Relaxed structures: LuMnHg2

Biaxial strain was applied to LuMnHg2 in the (100) plane. Positive strain is tensile. The atoms and the rest of the lattice relaxed, so that the only stress is the imposed one.

LuMnHg2 (P4/mmm), -2% biaxial strain in the (100) plane, spin-polarized, relaxed in PBEsol (VASP):
{"group": "Pmmm", "cell": {"a": 3.363, "b": 3.532, "c": 6.677}, "sites": [["Hg", "2q", 0, 0, 0.2759], ["Lu", "1f", 0.5, 0.5, 0], ["Mn", "1h", 0.5, 0.5, 0.5]]}

LuMnHg2 (P4/mmm), -1% biaxial strain in the (100) plane, spin-polarized, relaxed in PBEsol (VASP):
{"group": "Pmmm", "cell": {"a": 3.397, "b": 3.478, "c": 6.746}, "sites": [["Hg", "2q", 0, 0, 0.2766], ["Lu", "1f", 0.5, 0.5, 0], ["Mn", "1h", 0.5, 0.5, 0.5]]}

LuMnHg2 (P4/mmm), +1% biaxial strain in the (100) plane, spin-polarized, relaxed in PBEsol (VASP):
{"group": "Pmmm", "cell": {"a": 3.388, "b": 3.466, "c": 6.882}, "sites": [["Hg", "2q", 0, 0, 0.2774], ["Lu", "1f", 0.5, 0.5, 0], ["Mn", "1h", 0.5, 0.5, 0.5]]}

LuMnHg2 (P4/mmm), +2% biaxial strain in the (100) plane, spin-polarized, relaxed in PBEsol (VASP):
{"group": "Pmmm", "cell": {"a": 3.337, "b": 3.5, "c": 6.95}, "sites": [["Hg", "2q", 0, 0, 0.2777], ["Lu", "1f", 0.5, 0.5, 0], ["Mn", "1h", 0.5, 0.5, 0.5]]}

LuMnHg2 (P4/mmm), +2% biaxial strain in the (100) plane, other dimensions held, spin-polarized, relaxed in PBEsol (VASP):
{"group": "Pmmm", "cell": {"a": 3.432, "b": 3.5, "c": 6.95}, "sites": [["Hg", "2q", 0, 0, 0.277], ["Lu", "1f", 0.5, 0.5, 0], ["Mn", "1h", 0.5, 0.5, 0.5]]}
